AuCuCl2 (P4/mmm)

AuCuCl2 was modelled from AgCuCl2 (P4/mmm; itself made from AgCl by substitution) by replacing Ag by Au.

How was it computed?
PBE: plane-wave DFT (GPAW), gave the structure
SevenNet-l3i5: machine-learned potential, relaxed for itself
r2SCAN+D3(BJ): meta-GGA DFT (VASP), at the PBE geometry
PBEsol: plane-wave DFT (VASP), at the PBE geometry

Computing times, on virtual CPUs of a shared server
Method | k-points | One run
PBE (GPAW) | 9×9×7 | 64 s on 2 CPUs
PBEsol (VASP) | 9×9×7 | not given
r2SCAN+D3(BJ) (VASP) | 9×9×7 | not given
SevenNet-l3i5 | n/a | under 1 s on 1 CPU
One run is the wall time to compute the 4-atom cell from scratch, at fixed geometry with those k-points, plus any analysis of its bands, orbitals and charges, which differs between methods.

The cell's proportions changed by 46% as it relaxed. A machine-learned potential finds that this structure, once disturbed, distorts and gains at least 246 meV per atom. Relaxed with PBE (VASP) in place of PBE (GPAW), this cell has proportions that differ by 6%, so its geometry is uncertain.

What does the calculation predict?
Property | Method and value
Band gap (eV) | PBE gives 0.27, r2SCAN+D3(BJ) gives 0.51, PBEsol gives 0.16
Formation energy (eV/atom) | PBE gives −0.032, SevenNet-l3i5 gives −0.035
Volume per atom (Å³) | PBE gives 26.07, SevenNet-l3i5 gives 29.11
Highest TO phonon at Γ (cm⁻¹) | PBE gives 417, SevenNet-l3i5 gives 366

In VASP, PBE gives a band gap of 0.46 eV and a volume per atom of 27.77 Å³. Local-orbital AM05 in the program SIESTA has no result, as it relaxes the crystal to another structure.

What is known of its stability?
At 0 K, PBE finds it unstable, with imaginary vibration at the zone centre (down to 135i cm⁻¹).

Where are the atoms?
The crystal is tetragonal (P4/mmm). Its primitive cell in POSCAR format:
AuCuCl2
1.0
4.7569 0 0
0 4.7569 0
0 0 4.6089
Cl Cu Au
2 1 1
Direct
0 0 0.5
0.5 0.5 0
0.5 0.5 0.5
0 0 0